Relaxed structures: BaSiCl6

In BaSiCl6, every Ba atom was replaced by Ca, Sr or Pb. Each began in the structure of BaSiCl6, and the atoms and the lattice relaxed within its symmetry.

BaSiCl6 (Fm-3m), unstable to distortion according to a learned potential, relaxed in LDA (SIESTA):
{"group": "Fm-3m", "cell": {"a": 10.268}, "sites": [["Ba", "4a", 0, 0, 0], ["Cl", "24e", 0, 0, 0.2848], ["Si", "4b", 0, 0, 0.5]]}

CaSiCl6 (Fm-3m), unstable to distortion according to a learned potential, relaxed in PBEsol (Quantum ESPRESSO):
{"group": "Fm-3m", "cell": {"a": 9.808}, "sites": [["Ca", "4a", 0, 0, 0], ["Cl", "24e", 0, 0, 0.2749], ["Si", "4b", 0, 0, 0.5]]}

CaSiCl6 (Fm-3m), unstable to distortion according to a learned potential, relaxed in r2SCAN (our DFT code):
{"group": "Fm-3m", "cell": {"a": 9.874}, "sites": [["Ca", "4a", 0, 0, 0], ["Cl", "24e", 0, 0, 0.2758], ["Si", "4b", 0, 0, 0.5]]}

CaSiCl6 (Fm-3m), unstable to distortion according to a learned potential, relaxed in LDA (SIESTA):
{"group": "Fm-3m", "cell": {"a": 9.683}, "sites": [["Ca", "4a", 0, 0, 0], ["Cl", "24e", 0, 0, 0.2721], ["Si", "4b", 0, 0, 0.5]]}

SrSiCl6 (Fm-3m), unstable to distortion according to a learned potential, relaxed in PBEsol (Quantum ESPRESSO):
{"group": "Fm-3m", "cell": {"a": 10.097}, "sites": [["Cl", "24e", 0, 0, 0.2812], ["Si", "4b", 0, 0, 0.5], ["Sr", "4a", 0, 0, 0]]}

SrSiCl6 (Fm-3m), unstable to distortion according to a learned potential, relaxed in r2SCAN (our DFT code):
{"group": "Fm-3m", "cell": {"a": 10.176}, "sites": [["Cl", "24e", 0, 0, 0.2823], ["Si", "4b", 0, 0, 0.5], ["Sr", "4a", 0, 0, 0]]}

SrSiCl6 (Fm-3m), unstable to distortion according to a learned potential, relaxed in LDA (SIESTA):
{"group": "Fm-3m", "cell": {"a": 9.966}, "sites": [["Cl", "24e", 0, 0, 0.2785], ["Si", "4b", 0, 0, 0.5], ["Sr", "4a", 0, 0, 0]]}

PbSiCl6 (Fm-3m), unstable to distortion according to a learned potential, relaxed in PBEsol (Quantum ESPRESSO):
{"group": "Fm-3m", "cell": {"a": 10.075}, "sites": [["Cl", "24e", 0, 0, 0.2799], ["Pb", "4a", 0, 0, 0], ["Si", "4b", 0, 0, 0.5]]}

PbSiCl6 (Fm-3m), unstable to distortion according to a learned potential, relaxed in r2SCAN (our DFT code):
{"group": "Fm-3m", "cell": {"a": 10.153}, "sites": [["Cl", "24e", 0, 0, 0.2811], ["Pb", "4a", 0, 0, 0], ["Si", "4b", 0, 0, 0.5]]}

PbSiCl6 (Fm-3m), unstable to distortion according to a learned potential, relaxed in LDA (SIESTA):
{"group": "Fm-3m", "cell": {"a": 10.008}, "sites": [["Cl", "24e", 0, 0, 0.2783], ["Pb", "4a", 0, 0, 0], ["Si", "4b", 0, 0, 0.5]]}

SrSiCl6 (Fm-3m), held on the lattice of BaSiCl6, relaxed in HSE06 (our DFT code):
{"group": "Fm-3m", "cell": {"a": 10.508}, "sites": [["Cl", "24e", 0, 0, 0.2877], ["Si", "4b", 0, 0, 0.5], ["Sr", "4a", 0, 0, 0]]}

SrSiCl6 (Fm-3m), held on the lattice of BaSiCl6, relaxed in PBEsol (Quantum ESPRESSO):
{"group": "Fm-3m", "cell": {"a": 10.422}, "sites": [["Cl", "24e", 0, 0, 0.2856], ["Si", "4b", 0, 0, 0.5], ["Sr", "4a", 0, 0, 0]]}

SrSiCl6 (Fm-3m), held on the lattice of BaSiCl6, relaxed in r2SCAN (our DFT code):
{"group": "Fm-3m", "cell": {"a": 10.51}, "sites": [["Cl", "24e", 0, 0, 0.2867], ["Si", "4b", 0, 0, 0.5], ["Sr", "4a", 0, 0, 0]]}

SrSiCl6 (Fm-3m), held on the lattice of BaSiCl6, relaxed in LDA (SIESTA):
{"group": "Fm-3m", "cell": {"a": 10.268}, "sites": [["Cl", "24e", 0, 0, 0.2822], ["Si", "4b", 0, 0, 0.5], ["Sr", "4a", 0, 0, 0]]}
